Relaxed structures: SrZrO3

In SrZrO3, every Zr atom was replaced by Nb or Hf. Each began in the structure of SrZrO3, and the atoms and the lattice relaxed within its symmetry.

SrNbO3 (Imma), held on the lattice of SrZrO3, relaxed in PBE (VASP):
{"group": "Imma", "cell": {"a": 5.87, "b": 8.239, "c": 5.876}, "sites": [["Nb", "4a", 0, 0, 0], ["O", "4e", 0, 0.25, 0.0157], ["O", "8g", 0.25, 0.0079, 0.75], ["Sr", "4e", 0, 0.25, 0.5001]]}
